Computed properties of CaYAgIn (F-43m)

The starting structure is a calculated one from the Alexandria database (agm001317412).

Method
Structure relaxed by r2SCAN in our DFT code. Relaxed separately: PBEsol (our DFT code).

Computing times, on virtual CPUs of a shared AMD EPYC server
Method | k-points | One run
r2SCAN (our DFT code) | 9×9×9 | 30 s on 1 CPU
PBEsol (our DFT code) | 9×9×9 | 19 s on 1 CPU
OFR2 (VASP) | 9×9×9 | not given
r2SCAN+rVV10 (our DFT code) | 9×9×9 | 13 s on 1 CPU
HSE06 (our DFT code) | 7×7×7 | 38 s on 4 CPUs
M06-SX (VASP) | 8×8×8 | not given
One run is the wall time to compute the 4-atom cell from scratch, at fixed geometry with those k-points, plus any analysis of its bands, orbitals and charges, which differs between methods. M06-SX (VASP) takes its exact exchange from every second k-point along each axis.

The plasma energy is the unscreened one, from the bands' slopes on the Fermi surface, which was sampled on a fine grid of its own, and not on the k-mesh. It is not the plasmon's energy, which is shifted by transitions between bands. Among metals that have been measured, Drude fits to optical data mostly come within 10% of such values for simple and noble metals. They are up to about 40% lower for transition metals and their compounds, and lower still for strongly correlated ones. The resistivity is only the part that phonons cause in a perfect, ordered crystal, by the Boltzmann equation with harmonic phonons and no thermal expansion. ABINIT's is scaled to our DFT code's PBEsol plasma energy. In tests, half of 74 compounds measured 1.1 to 2 times r2SCAN's value, or 1.2 to 2.1 times PBEsol's, in part from their defects. A quarter measured more, carbides often several times as much, and a few about a third less than was computed.

Structure
The crystal is cubic (F-43m). Its primitive cell in JSON:
{"lattice_angstrom": [[0.0, 3.7232, 3.7232], [3.7232, 0.0, 3.7232], [3.7232, 3.7232, 0.0]], "species": ["Ca", "Y", "Ag", "In"], "fractional": [[0.0, 0.0, 0.0], [0.5, 0.5, 0.5], [0.75, 0.75, 0.75], [0.25, 0.25, 0.25]]}

Properties
Property | r2SCAN | PBEsol
Formation energy (eV/atom) | −0.473 | −0.426
Volume per atom (Å³) | 25.81 | 24.88
Resistivity from phonons at 300 K (mean over directions), in μΩ cm | 31.9 | 32.3
Drude plasma energy (mean over directions), in eV | 4.45 | 4.40

It has no band gap in r2SCAN, and the states at the Fermi level are mainly In p and Y d. It has none in HSE06 or M06-SX either.

Stability
At 0 K, r2SCAN finds no imaginary vibration in a supercell of 32 atoms.